Computed properties of Ir16NiPt (C2/m)

This crystal was modelled from Ir8Co (I4/mmm) by replacing Co by Pt, then replacing 50% of the Pt by Ni in an ordered pattern.

Method
Structure relaxed by r2SCAN in our DFT code. Relaxed separately: the hybrid HSE06 (our DFT code) and PBEsol (our DFT code).

Computing times, on virtual CPUs of a shared AMD EPYC server
Method | k-points | One run
r2SCAN (our DFT code) | 5×5×4 | 3 min on 2 CPUs
r2SCAN (VASP) | 5×5×4 | not given
PBEsol (our DFT code) | 5×5×4 | 2.1 min on 1 CPU
r2SCAN (our DFT code, second run) | 5×5×4 | 74 s on 2 CPUs
HSE06 (our DFT code) | 5×5×4 | 4 min on 12 CPUs
One run is the wall time to compute the 18-atom cell from scratch, at fixed geometry with those k-points, plus any analysis of its bands, orbitals and charges, which differs between methods.

The properties listed below are for a state with no moment on Ni. HSE06 tends to make a metal's bands too wide and its moments too large, so a GGA is often nearer to measurement. The density of states is a broadened average over interpolated bands, and can be 20% or more from the value at the Fermi level itself.

Structure
The crystal is monoclinic (C2/m). Its primitive cell in extended XYZ format, in Å:
18
Lattice="4.0697 -4.0691 -1.915 -4.0697 -4.0691 1.915 -0.0012 0 -7.6625" pbc="T T T"
Ni 0 0 0
Pt -0.001 0 -3.831
Ir 2.696 -5.436 -7.684
Ir -1.369 -1.373 -1.894
Ir 1.368 -6.765 -5.768
Ir -2.697 -2.702 0.021
Ir 1.368 -1.373 -5.768
Ir -2.697 -5.436 0.021
Ir 2.696 -2.702 -7.684
Ir -1.369 -6.765 -1.894
Ir -1.364 -4.069 -5.747
Ir -1.333 -4.069 -1.914
Ir 1.332 -4.069 -5.749
Ir 1.363 -4.069 -1.915
Ir 0 -5.43 0
Ir -0.001 -5.401 -3.831
Ir 0 -2.708 0
Ir -0.001 -2.738 -3.831

Stability
At 0 K, PBEsol finds no imaginary vibration at the zone centre. In r2SCAN it is unstable against its elements.

Properties
Property | r2SCAN | HSE06 | PBEsol
Formation energy (eV/atom) | 0.029 | 0.040 | 0.026
Volume per atom (Å³) | 14.10 | 13.89 | 13.94
Bulk modulus (GPa) | n/a | n/a | 371
Density of states within 0.4 eV of E_F (states/eV per atom) | 1.00 | 0.77 | 1.03

It has no band gap in r2SCAN, and the states at the Fermi level are mainly Ir d. It has none in HSE06 either. The tight-binding model GFN1-xTB disagrees on the volume per atom, giving 15.34 Å³.